Relaxed structures: In2Ga2AlAs5

In In2Ga2AlAs5, one In atom in 6 was replaced by Mg, Zn or Pb. All runs used one cell of 30 atoms, in which the atoms and the lattice relaxed.

In2Ga2AlAs5 (I-4m2), relaxed in r2SCAN+rVV10:
{"group": "I-4m2", "cell": {"a": 4.108, "c": 29.236}, "sites": [["Al", "2a", 0, 0, 0], ["As", "2c", 0, 0.5, 0.25], ["As", "4f", 0, 0.5, 0.0464], ["As", "4f", 0, 0.5, 0.6563], ["Ga", "4e", 0, 0, 0.2029], ["In", "4e", 0, 0, 0.3985]]}

Mg substituting for In in In2Ga2AlAs5 (I-4m2), 1 in 6, relaxed in r2SCAN:
30
Lattice="4.0952 4.1055 0 8.1852 -4.1004 0 2.0476 2.0528 -14.773" pbc="T T T"
As 6.14 0.003 -13.392
As 10.236 0.011 -13.405
As 6.139 4.1 -13.405
In 8.193 0.002 -11.784
In 4.095 4.106 -11.787
In 8.182 4.109 -11.784
As 4.092 2.056 -10.157
As 8.188 2.055 -10.158
As 12.283 2.055 -10.157
Ga 2.048 2.053 -8.772
Ga 6.141 2.058 -8.777
Ga 10.235 2.053 -8.777
As 6.14 0.003 -7.395
As 10.228 0.004 -7.387
As 6.147 4.107 -7.387
Ga 4.105 0.022 -5.974
Ga 8.176 -0.017 -5.974
Ga 4.095 4.106 -5.978
As 8.233 -2.056 -4.619
As 4.047 2.061 -4.619
As 8.188 2.055 -4.614
In 6.174 -2.082 -2.986
Mg 2.048 2.053 -2.974
In 6.107 2.087 -2.986
As 2.04 0.041 -1.377
As 6.14 0.003 -1.382
As 10.24 -0.035 -1.377
Al 4.072 -0.011 -0.017
Al 8.208 0.016 -0.017
Al 4.095 4.106 -0.017

Mg substituting for In in In2Ga2AlAs5 (I-4m2), 1 in 6, relaxed in PBEsol (doubtful: it relaxed to a cell whose proportions differ from the given one's by over 8%):
30
Lattice="4.0867 4.0976 0 8.1675 -4.0917 0 2.0433 2.0488 -14.7397" pbc="T T T"
As 6.127 0.003 -13.355
As 10.215 0.014 -13.372
As 6.126 4.09 -13.372
In 8.177 0.002 -11.755
In 4.087 4.098 -11.76
In 8.163 4.102 -11.755
As 4.082 2.053 -10.136
As 8.17 2.052 -10.137
As 12.258 2.051 -10.136
Ga 2.043 2.049 -8.752
Ga 10.214 2.049 -8.759
Ga 6.127 2.055 -8.759
As 6.127 0.003 -7.38
As 10.205 0.005 -7.369
As 6.136 4.099 -7.369
Ga 4.098 0.02 -5.96
Ga 8.156 -0.014 -5.96
Ga 4.087 4.098 -5.968
As 8.217 -2.052 -4.61
As 4.037 2.058 -4.61
As 8.17 2.052 -4.599
In 6.162 -2.078 -2.982
Mg 2.043 2.049 -2.967
In 6.092 2.084 -2.982
As 2.035 0.039 -1.375
As 6.127 0.003 -1.387
As 10.219 -0.033 -1.375
Al 4.065 -0.014 -0.017
Al 8.189 0.02 -0.017
Al 4.087 4.098 -0.012

Mg substituting for In in In2Ga2AlAs5 (I-4m2), 1 in 6, relaxed in r2SCAN+rVV10:
30
Lattice="4.079 4.0907 0 8.1533 -4.086 0 2.0395 2.0453 -14.723" pbc="T T T"
As 10.196 0.011 -13.359
As 6.115 4.085 -13.359
As 6.116 0.002 -13.345
In 8.162 0.002 -11.741
In 4.079 4.091 -11.745
In 8.15 4.094 -11.741
As 4.076 2.049 -10.121
As 8.156 2.048 -10.122
As 12.236 2.047 -10.121
Ga 2.04 2.045 -8.741
Ga 10.195 2.045 -8.746
Ga 6.116 2.05 -8.746
As 6.116 0.002 -7.37
As 10.188 0.004 -7.362
As 6.123 4.091 -7.362
Ga 4.089 0.021 -5.955
Ga 8.143 -0.016 -5.955
Ga 4.079 4.091 -5.96
As 8.203 -2.049 -4.606
As 8.156 2.048 -4.601
As 4.029 2.053 -4.606
In 6.15 -2.075 -2.978
Mg 2.04 2.045 -2.965
In 6.082 2.08 -2.978
As 2.032 0.041 -1.374
As 6.116 0.002 -1.38
As 10.2 -0.036 -1.374
Al 4.057 -0.012 -0.017
Al 8.176 0.016 -0.017
Al 4.079 4.091 -0.016

Zn substituting for In in In2Ga2AlAs5 (I-4m2), 1 in 6, relaxed in r2SCAN:
30
Lattice="4.0855 4.0972 0 8.1668 -4.093 0 2.0428 2.0486 -14.6632" pbc="T T T"
As 6.126 0.002 -13.335
As 10.206 -0.004 -13.329
As 6.131 4.106 -13.329
In 8.167 0.006 -11.709
In 4.086 4.097 -11.708
In 8.171 4.095 -11.709
As 4.087 2.046 -10.08
As 8.169 2.051 -10.079
As 12.251 2.055 -10.08
Ga 2.043 2.049 -8.694
Ga 6.129 2.048 -8.695
Ga 10.209 2.053 -8.695
As 6.126 0.002 -7.301
As 10.217 0.009 -7.308
As 6.121 4.093 -7.308
Ga 4.077 0.034 -5.9
Ga 8.176 -0.03 -5.9
Ga 4.086 4.097 -5.875
As 8.169 2.051 -4.572
As 8.287 -2.05 -4.504
As 3.965 2.054 -4.504
In 6.166 -2.087 -2.964
Zn 2.043 2.049 -2.96
In 6.086 2.092 -2.964
As 10.215 -0.113 -1.451
As 2.037 0.117 -1.451
As 6.126 0.002 -1.381
Al 4.086 4.097 -0.073
Al 4.052 0.009 -0.047
Al 8.201 -0.004 -0.047

Zn substituting for In in In2Ga2AlAs5 (I-4m2), 1 in 6, relaxed in PBEsol (doubtful: it relaxed to a cell whose proportions differ from the given one's by over 8%):
30
Lattice="4.0767 4.0888 0 8.1489 -4.0843 0 2.0383 2.0444 -14.6206" pbc="T T T"
As 6.113 0.002 -13.293
As 10.184 -0.005 -13.289
As 6.118 4.098 -13.289
In 8.149 0.007 -11.674
In 4.077 4.089 -11.675
In 8.153 4.087 -11.674
As 4.078 2.042 -10.053
As 8.151 2.047 -10.051
As 12.224 2.051 -10.053
Ga 2.038 2.044 -8.668
Ga 6.116 2.044 -8.669
Ga 10.186 2.049 -8.669
As 6.113 0.002 -7.278
As 10.195 0.009 -7.283
As 6.107 4.085 -7.283
Ga 4.069 0.036 -5.88
Ga 8.157 -0.031 -5.88
Ga 4.077 4.089 -5.854
As 8.151 2.047 -4.556
As 8.274 -2.046 -4.483
As 3.951 2.051 -4.483
In 6.153 -2.082 -2.956
Zn 2.038 2.044 -2.957
In 6.073 2.087 -2.956
As 10.193 -0.12 -1.459
As 2.032 0.125 -1.459
As 6.113 0.002 -1.38
Al 4.077 4.089 -0.077
Al 4.04 0.008 -0.049
Al 8.186 -0.003 -0.049

Zn substituting for In in In2Ga2AlAs5 (I-4m2), 1 in 6, relaxed in r2SCAN+rVV10:
30
Lattice="4.0698 4.0819 0 8.1351 -4.0775 0 2.0349 2.041 -14.6117" pbc="T T T"
As 6.102 0.002 -13.288
As 10.167 -0.004 -13.281
As 6.108 4.091 -13.281
In 8.135 0.006 -11.665
In 4.07 4.082 -11.665
In 8.14 4.08 -11.665
As 4.072 2.038 -10.042
As 8.137 2.043 -10.041
As 12.203 2.048 -10.042
Ga 2.035 2.041 -8.662
Ga 6.106 2.04 -8.663
Ga 10.169 2.046 -8.663
As 6.102 0.002 -7.275
As 10.178 0.009 -7.281
As 6.097 4.077 -7.281
Ga 4.061 0.034 -5.879
Ga 8.144 -0.03 -5.879
Ga 4.07 4.082 -5.855
As 8.137 2.043 -4.559
As 8.257 -2.042 -4.489
As 3.948 2.047 -4.489
In 6.143 -2.079 -2.956
Zn 2.035 2.041 -2.953
In 6.062 2.084 -2.956
As 10.175 -0.114 -1.45
As 6.102 0.002 -1.378
As 2.029 0.119 -1.45
Al 4.07 4.082 -0.074
Al 4.035 0.009 -0.048
Al 8.17 -0.004 -0.048

Pb substituting for In in In2Ga2AlAs5 (I-4m2), 1 in 6, relaxed in r2SCAN:
30
Lattice="4.1393 4.1394 0 8.2765 -4.1373 0 2.0696 2.0697 -14.8043" pbc="T T T"
Al 6.225 2.052 -14.769
Al 10.33 2.09 -14.769
Al 2.07 2.07 -14.736
As 6.208 0.001 -13.39
As 10.354 0.017 -13.409
As 6.201 4.125 -13.409
In 8.284 -0.005 -11.787
In 4.139 4.139 -11.789
In 8.271 4.146 -11.787
As 4.134 2.076 -10.18
As 8.278 2.071 -10.183
As 12.421 2.066 -10.18
Ga 2.07 2.07 -8.813
Ga 6.205 2.075 -8.817
Ga 10.35 2.066 -8.817
As 6.208 0.001 -7.441
As 10.334 -0.004 -7.427
As 6.221 4.146 -7.427
Ga 4.139 4.139 -6.072
Ga 4.155 -0.016 -6.044
Ga 8.261 0.018 -6.044
As 8.19 -2.07 -4.712
As 4.226 2.072 -4.712
As 8.278 2.071 -4.633
In 6.197 -2.056 -3.005
Pb 2.07 2.07 -2.989
In 6.219 2.058 -3.005
As 6.208 0.001 -1.369
As 2.067 -0.104 -1.278
As 10.349 0.106 -1.278

Pb substituting for In in In2Ga2AlAs5 (I-4m2), 1 in 6, relaxed in PBEsol (doubtful: it relaxed to a cell whose proportions differ from the given one's by over 8%):
30
Lattice="4.1327 4.1324 0 8.263 -4.1301 0 2.0663 2.0662 -14.7524" pbc="T T T"
Al 6.218 2.05 -14.719
Al 2.066 2.066 -14.686
Al 10.31 2.085 -14.719
As 10.337 0.017 -13.359
As 6.191 4.118 -13.359
As 6.198 0.001 -13.342
In 8.271 -0.005 -11.745
In 4.133 4.132 -11.746
In 8.257 4.14 -11.745
As 4.127 2.072 -10.146
As 8.264 2.067 -10.149
As 12.401 2.063 -10.146
Ga 2.066 2.066 -8.782
Ga 6.195 2.072 -8.786
Ga 10.333 2.063 -8.786
As 6.198 0.001 -7.413
As 10.318 -0.003 -7.4
As 6.211 4.138 -7.4
Ga 4.146 -0.018 -6.022
Ga 8.249 0.02 -6.022
Ga 4.133 4.132 -6.047
As 8.183 -2.065 -4.688
As 4.213 2.067 -4.688
As 8.264 2.067 -4.616
In 6.187 -2.052 -2.997
Pb 2.066 2.066 -2.977
In 6.209 2.054 -2.997
As 6.198 0.001 -1.37
As 2.064 -0.101 -1.282
As 10.331 0.103 -1.282

Pb substituting for In in In2Ga2AlAs5 (I-4m2), 1 in 6, relaxed in r2SCAN+rVV10:
30
Lattice="4.1225 4.1226 0 8.2434 -4.1209 0 2.0612 2.0613 -14.7506" pbc="T T T"
Al 6.202 2.043 -14.716
Al 2.061 2.061 -14.682
Al 10.286 2.081 -14.716
As 10.312 0.017 -13.359
As 6.177 4.107 -13.359
As 6.183 0.001 -13.34
In 8.251 -0.006 -11.741
In 4.122 4.123 -11.745
In 8.237 4.13 -11.741
As 4.117 2.068 -10.14
As 8.244 2.062 -10.144
As 12.372 2.056 -10.14
Ga 2.061 2.061 -8.779
Ga 6.18 2.067 -8.784
Ga 10.309 2.057 -8.784
As 6.183 0.001 -7.414
As 10.292 -0.004 -7.4
As 6.196 4.128 -7.4
Ga 4.122 4.123 -6.052
Ga 4.138 -0.018 -6.023
Ga 8.228 0.019 -6.023
As 8.158 -2.061 -4.698
As 4.208 2.063 -4.698
As 8.244 2.062 -4.618
In 6.174 -2.049 -2.997
Pb 2.061 2.061 -2.98
In 6.192 2.051 -2.997
As 6.183 0.001 -1.368
As 2.059 -0.104 -1.274
As 10.307 0.106 -1.274
